Crystal record: TaSn3Te5SSe2 (Pm)

This crystal was modelled from WSn3S6Se2 (Pm; itself made from SnS2 by substitution) by replacing W by Ta, then replacing 83.3% of the S by Te in an ordered pattern.

How was it computed?
The geometry is from r2SCAN+rVV10 (VASP, 450 eV cutoff) under symmetry constraints. Values from rev-vdW-DF2 (VASP) follow a separate relaxation.

Computing times, on virtual CPUs of a shared Intel Xeon server
Method | k-points | One run
r2SCAN+rVV10 (VASP) | 5×9×3 | 3.4 min on 12 CPUs
rev-vdW-DF2 (VASP) | 5×9×3 | 2.4 min on 6 CPUs
One run is the wall time to compute the 12-atom cell from scratch, at fixed geometry with those k-points, plus any analysis of its bands, orbitals and charges, which differs between methods.

The formation energy's elemental references include the S8 molecule. Optical values are for the mean permittivity over polarisations, from direct transitions, broadened by 0.1 eV or more, and lack excitons, local fields and phonons. They have a k-mesh of their own (8×12×4), which can leave them a few per cent off. Free electrons have Gaussian fillings of 0.2 eV here, and an assumed damping of 0.1 eV. In tests on known metals, the reflectance of orange or red light was typically 5 points off, but up to 30 in coloured ones such as copper and gold. In tests on known crystals, the index and extinction at 193 nm were typically 0.1 off, and at times 0.6.

What does the calculation predict?
Property | Method and value
Formation energy (eV/atom) | r2SCAN+rVV10 gives −0.340, rev-vdW-DF2 gives −0.284
Volume per atom (Å³) | r2SCAN+rVV10 gives 29.63, rev-vdW-DF2 gives 28.91
Reflectance at 589 nm (%) | r2SCAN+rVV10 gives 35.4, rev-vdW-DF2 gives 45.8
Refractive index at 589 nm | r2SCAN+rVV10 gives 2.86, rev-vdW-DF2 gives 2.88
Extinction coefficient at 193 nm | r2SCAN+rVV10 gives 2.22, rev-vdW-DF2 gives 1.98

It has no band gap in r2SCAN+rVV10.

What is known of its stability?
Its r2SCAN+rVV10 energy of mixing from TaSn3S6Se2 and TaSn3Te6Se2 in the Pm structure is −3 meV/atom.

Where are the atoms?
Monoclinic, Pm (No. 6), with a = 7.097 Å, b = 3.837 Å, c = 13.056 Å, β = 90.7°
S 1a (0.692, 0, 0.7268)
Te 1b (0.847, 1/2, 0.2678), 1a (0.984, 0, 0.9901), 1b (0.152, 1/2, 0.7608), 1b (0.493, 1/2, 0.9889), 1b (0.535, 1/2, 0.4899)
Se 1a (0.978, 0, 0.5181), 1a (0.335, 0, 0.2464)
Sn 1a (0.662, 0, 0.1316), 1a (0.320, 0, 0.6118), 1b (0.172, 1/2, 0.1265)
Ta 1b (0.830, 1/2, 0.6413)